Relaxed structures: Ir2Al9

A uniaxial stress strained Ir2Al9 along [001]. Positive strain is tensile. The atoms and the rest of the lattice relaxed, so that the only stress is the imposed one.

Ir2Al9 (P21/c), -1.2% uniaxial strain along [001], relaxed in PBE (VASP):
{"group": "P2_1/c", "cell": {"a": 6.408, "b": 6.488, "c": 8.659, "beta": 94.96}, "sites": [["Al", "2b", 0.5, 0, 0], ["Al", "4e", 0.0996, 0.0198, 0.7293], ["Al", "4e", 0.1107, 0.6952, 0.5028], ["Al", "4e", 0.2904, 0.1032, 0.4616], ["Al", "4e", 0.4014, 0.7161, 0.7722], ["Ir", "4e", 0.2356, 0.1232, 0.1688]]}

Ir2Al9 (P21/c), -2.4% uniaxial strain along [001], relaxed in PBE (VASP):
{"group": "P2_1/c", "cell": {"a": 6.422, "b": 6.505, "c": 8.554, "beta": 94.94}, "sites": [["Al", "2b", 0.5, 0, 0], ["Al", "4e", 0.0997, 0.0201, 0.7296], ["Al", "4e", 0.1101, 0.6958, 0.5033], ["Al", "4e", 0.2923, 0.1023, 0.4628], ["Al", "4e", 0.4009, 0.7171, 0.7718], ["Ir", "4e", 0.2355, 0.1233, 0.1691]]}

Ir2Al9 (P21/c), -3.6% uniaxial strain along [001], relaxed in PBE (VASP):
{"group": "P2_1/c", "cell": {"a": 6.438, "b": 6.522, "c": 8.449, "beta": 94.94}, "sites": [["Al", "2b", 0.5, 0, 0], ["Al", "4e", 0.0996, 0.0205, 0.73], ["Al", "4e", 0.1095, 0.6966, 0.5039], ["Al", "4e", 0.2943, 0.1012, 0.4641], ["Al", "4e", 0.4005, 0.7181, 0.7713], ["Ir", "4e", 0.2353, 0.1233, 0.1693]]}

Ir2Al9 (P21/c), -3.6% uniaxial strain along [001], other dimensions held, relaxed in PBE (VASP):
{"group": "P2_1/c", "cell": {"a": 6.393, "b": 6.472, "c": 8.448, "beta": 94.81}, "sites": [["Al", "2b", 0.5, 0, 0], ["Al", "4e", 0.1004, 0.0208, 0.7308], ["Al", "4e", 0.1095, 0.6977, 0.504], ["Al", "4e", 0.2943, 0.1002, 0.4643], ["Al", "4e", 0.4008, 0.7187, 0.7707], ["Ir", "4e", 0.235, 0.1229, 0.1696]]}
